SrLiSbTe3 (P21/m)

This crystal was modelled from BaAgBiTe3 (P21/m) by replacing Ag by Li, then replacing Ba by Sr, then replacing Bi by Sb.

Method
The geometry is from HSE06 (VASP, 520 eV cutoff) under symmetry constraints. Single-point runs followed with rSCAN (GPAW). Values from r2SCAN (VASP) and the machine-learned potential PET-OMAD-S follow a separate relaxation.

Computing times, on virtual CPUs of a shared AMD EPYC server
Method | k-points | One run
HSE06 (VASP) | 2×3×2 | not given
r2SCAN (VASP) | 3×6×3 | not given
rSCAN (GPAW) | 3×6×3 | 12 min on 8 CPUs
TASK (GPAW) | 3×6×3 | 15 min on 6 CPUs
Hartree-Fock (VASP) | 2×3×2 | not given
PET-OMAD-S | n/a | under 1 s on 1 CPU
One run is the wall time to compute the 12-atom cell from scratch, at fixed geometry with those k-points, plus any analysis of its bands, orbitals and charges, which differs between methods. Semilocal runs correct the energies, forces and stresses of HSE06 (VASP) for a coarse k-mesh, and a single run's time leaves them out.

Spin-orbit coupling is left out of the properties listed below, though the crystal holds Sb and Te. The HSE06 k-mesh is coarse, which can put its gap about 0.1 eV off.

Structure
The crystal is monoclinic, P21/m (No. 11), with a = 9.187 Å, b = 4.428 Å, c = 9.697 Å, β = 104.0°. Its sites are Li 2e (0.086, 3/4, 0.091); Te 2e (0.108, 3/4, 0.386), 2e (0.442, 1/4, 0.664), 2e (0.223, 1/4, 0.014); Sr 2e (0.806, 1/4, 0.248); Sb 2e (0.327, 1/4, 0.350). Sb has 6 Te at 2.97 to 3.17 Å.

Stability
At 0 K, PET-OMAD-S finds no imaginary vibration in a supercell of 48 atoms.

Properties
Property | Method and value
Band gap (eV) | HSE06 gives 1.33, r2SCAN gives 1.10, rSCAN gives 1.10
Formation energy (eV/atom) | HSE06 gives −0.925, r2SCAN gives −0.965, PET-OMAD-S gives −0.820
Volume per atom (Å³) | HSE06 gives 31.90, r2SCAN gives 32.35, PET-OMAD-S gives 31.05
Bulk modulus (GPa) | PET-OMAD-S gives 31
Harmonic-mean electron mass (m_e) | r2SCAN gives 0.206

In HSE06 the gap is indirect. Hartree-Fock typically makes a semiconductor's gap 5.9 eV too wide. Hartree-Fock in the program VASP disagrees on the band gap, giving 5.69 eV.